Relaxed structures: CaCu2As2

In CaCu2As2, every Cu atom was replaced by Mn, Ni or Zn. Each began in the structure of CaCu2As2, and the atoms and the lattice relaxed within its symmetry.

CaCu2As2 (P4/nmm), relaxed in PBEsol (VASP):
{"group": "P4/nmm", "origin": 2, "cell": {"a": 4.113, "c": 10.2}, "sites": [["As", "2b", 0.25, 0.75, 0.5], ["As", "2c", 0.25, 0.25, 0.1346], ["Ca", "2c", 0.25, 0.25, 0.76], ["Cu", "2a", 0.25, 0.75, 0], ["Cu", "2c", 0.25, 0.25, 0.365]]}

CaCu2As2 (P4/nmm), relaxed in vdW-DF3-opt2 (Quantum ESPRESSO):
{"group": "P4/nmm", "origin": 2, "cell": {"a": 4.144, "c": 10.267}, "sites": [["As", "2b", 0.25, 0.75, 0.5], ["As", "2c", 0.25, 0.25, 0.1349], ["Ca", "2c", 0.25, 0.25, 0.76], ["Cu", "2a", 0.25, 0.75, 0], ["Cu", "2c", 0.25, 0.25, 0.3643]]}

CaCu2As2 (P4/nmm), relaxed in LDA (GPAW):
{"group": "P4/nmm", "origin": 2, "cell": {"a": 4.077, "c": 10.065}, "sites": [["As", "2b", 0.25, 0.75, 0.5], ["As", "2c", 0.25, 0.25, 0.1344], ["Ca", "2c", 0.25, 0.25, 0.7599], ["Cu", "2a", 0.25, 0.75, 0], ["Cu", "2c", 0.25, 0.25, 0.3651]]}

CaMn2As2 (P4/nmm), spin-polarized, not the ground state, relaxed in r2SCAN (VASP):
{"group": "P4/nmm", "origin": 2, "cell": {"a": 4.525, "c": 10.097}, "sites": [["As", "2b", 0.25, 0.75, 0.5], ["As", "2c", 0.25, 0.25, 0.1453], ["Ca", "2c", 0.25, 0.25, 0.7329], ["Mn", "2a", 0.25, 0.75, 0], ["Mn", "2c", 0.25, 0.25, 0.3962]]}

CaMn2As2 (P4/nmm), spin-polarized, not the ground state, relaxed in PBEsol (VASP):
{"group": "P4/nmm", "origin": 2, "cell": {"a": 4.241, "c": 9.818}, "sites": [["As", "2b", 0.25, 0.75, 0.5], ["As", "2c", 0.25, 0.25, 0.1409], ["Ca", "2c", 0.25, 0.25, 0.741], ["Mn", "2a", 0.25, 0.75, 0], ["Mn", "2c", 0.25, 0.25, 0.3842]]}

CaNi2As2 (P4/nmm), relaxed in r2SCAN (VASP):
{"group": "P4/nmm", "origin": 2, "cell": {"a": 4.131, "c": 9.507}, "sites": [["As", "2b", 0.25, 0.75, 0.5], ["As", "2c", 0.25, 0.25, 0.1301], ["Ca", "2c", 0.25, 0.25, 0.7527], ["Ni", "2a", 0.25, 0.75, 0], ["Ni", "2c", 0.25, 0.25, 0.3777]]}

CaNi2As2 (P4/nmm), relaxed in PBEsol (VASP):
{"group": "P4/nmm", "origin": 2, "cell": {"a": 4.098, "c": 9.486}, "sites": [["As", "2b", 0.25, 0.75, 0.5], ["As", "2c", 0.25, 0.25, 0.13], ["Ca", "2c", 0.25, 0.25, 0.7533], ["Ni", "2a", 0.25, 0.75, 0], ["Ni", "2c", 0.25, 0.25, 0.3756]]}

CaZn2As2 (P4/nmm), unstable to distortion according to a learned potential, relaxed in r2SCAN (VASP):
{"group": "P4/nmm", "origin": 2, "cell": {"a": 4.716, "c": 9.185}, "sites": [["As", "2b", 0.25, 0.75, 0.5], ["As", "2c", 0.25, 0.25, 0.1211], ["Ca", "2c", 0.25, 0.25, 0.7313], ["Zn", "2a", 0.25, 0.75, 0], ["Zn", "2c", 0.25, 0.25, 0.3889]]}

CaZn2As2 (P4/nmm), unstable to distortion according to a learned potential, relaxed in PBEsol (VASP):
{"group": "P4/nmm", "origin": 2, "cell": {"a": 4.676, "c": 9.135}, "sites": [["As", "2b", 0.25, 0.75, 0.5], ["As", "2c", 0.25, 0.25, 0.1208], ["Ca", "2c", 0.25, 0.25, 0.7353], ["Zn", "2a", 0.25, 0.75, 0], ["Zn", "2c", 0.25, 0.25, 0.3877]]}

CaZn2As2 (P4/nmm), unstable to distortion according to a learned potential, relaxed in vdW-DF3-opt2 (Quantum ESPRESSO):
{"group": "P4/nmm", "origin": 2, "cell": {"a": 4.723, "c": 9.126}, "sites": [["As", "2b", 0.25, 0.75, 0.5], ["As", "2c", 0.25, 0.25, 0.1199], ["Ca", "2c", 0.25, 0.25, 0.7359], ["Zn", "2a", 0.25, 0.75, 0], ["Zn", "2c", 0.25, 0.25, 0.388]]}

CaZn2As2 (P4/nmm), unstable to distortion according to a learned potential, relaxed in LDA (GPAW):
{"group": "P4/nmm", "origin": 2, "cell": {"a": 4.613, "c": 8.991}, "sites": [["As", "2b", 0.25, 0.75, 0.5], ["As", "2c", 0.25, 0.25, 0.1203], ["Ca", "2c", 0.25, 0.25, 0.7378], ["Zn", "2a", 0.25, 0.75, 0], ["Zn", "2c", 0.25, 0.25, 0.3875]]}

CaZn2As2 (P4/nmm), held on the lattice of CaCu2As2, relaxed in r2SCAN (VASP):
{"group": "P4/nmm", "origin": 2, "cell": {"a": 4.157, "c": 10.207}, "sites": [["As", "2b", 0.25, 0.75, 0.5], ["As", "2c", 0.25, 0.25, 0.1406], ["Ca", "2c", 0.25, 0.25, 0.7353], ["Zn", "2a", 0.25, 0.75, 0], ["Zn", "2c", 0.25, 0.25, 0.3736]]}

CaZn2As2 (P4/nmm), held on the lattice of CaCu2As2, relaxed in PBEsol (VASP):
{"group": "P4/nmm", "origin": 2, "cell": {"a": 4.113, "c": 10.199}, "sites": [["As", "2b", 0.25, 0.75, 0.5], ["As", "2c", 0.25, 0.25, 0.1406], ["Ca", "2c", 0.25, 0.25, 0.7391], ["Zn", "2a", 0.25, 0.75, 0], ["Zn", "2c", 0.25, 0.25, 0.3704]]}
